Trigonal WCoGe from first principles

This crystal was derived from WCoAl (P3112; itself made from WAl2 by substitution) by replacing Al by Ge.

How was it computed?
The geometry is from LDA (Quantum ESPRESSO, 50 Ry cutoff) under symmetry constraints. Values from the machine-learned potential MACE-MPA-0, LAK (VASP) and BLYP (VASP) follow a separate relaxation.

Computing times, on virtual CPUs of a shared server
Method | k-points | One run
LDA (Quantum ESPRESSO) | 8×8×5 | 89 s on 6 CPUs
BLYP (VASP) | 8×8×5 | not given
LAK (VASP) | 8×8×5 | not given
MACE-MPA-0 | n/a | under 1 s on 1 CPU
One run is the wall time to compute the 9-atom cell from scratch, at fixed geometry with those k-points, plus any analysis of its bands, orbitals and charges, which differs between methods.

A machine-learned potential finds that this structure, once disturbed, distorts and gains at least 26 meV per atom. The density of states is a broadened average over interpolated bands, and can be 20% or more from the value at the Fermi level itself. The properties listed below are for a state with no moment on Co.

What does the calculation predict?
Property | LDA | MACE-MPA-0 | LAK | BLYP
Formation energy (eV/atom) | 0.086 | 0.106 | 0.430 | 0.287
Volume per atom (Å³) | 13.01 | 13.38 | 13.91 | 14.57
Bulk modulus (GPa) | n/a | 239 | n/a | n/a
Density of states at E_F (states/eV per atom) | 0.81 | n/a | 0.75 | 0.87

It has no band gap in LDA, and the states at the Fermi level are mainly Co d and W d.

What is known of its stability?
At 0 K, MACE-MPA-0 finds a vibration that is very soft or unstable. In LDA it is unstable against its elements.

Where are the atoms?
The crystal is trigonal (P3112). Its primitive cell in POSCAR format:
WCoGe
1.0
4.6441 0 0
-2.3221 4.0219 0
0 0 6.2666
Ge Co W
3 3 3
Direct
0.1865 0.8135 0.8333
0.627 0.8135 0.5
0.1865 0.373 0.1667
0.876 0.752 0.1667
0.876 0.124 0.8333
0.248 0.124 0.5
0.935 0.4675 0.5
0.5325 0.4675 0.8333
0.5325 0.065 0.1667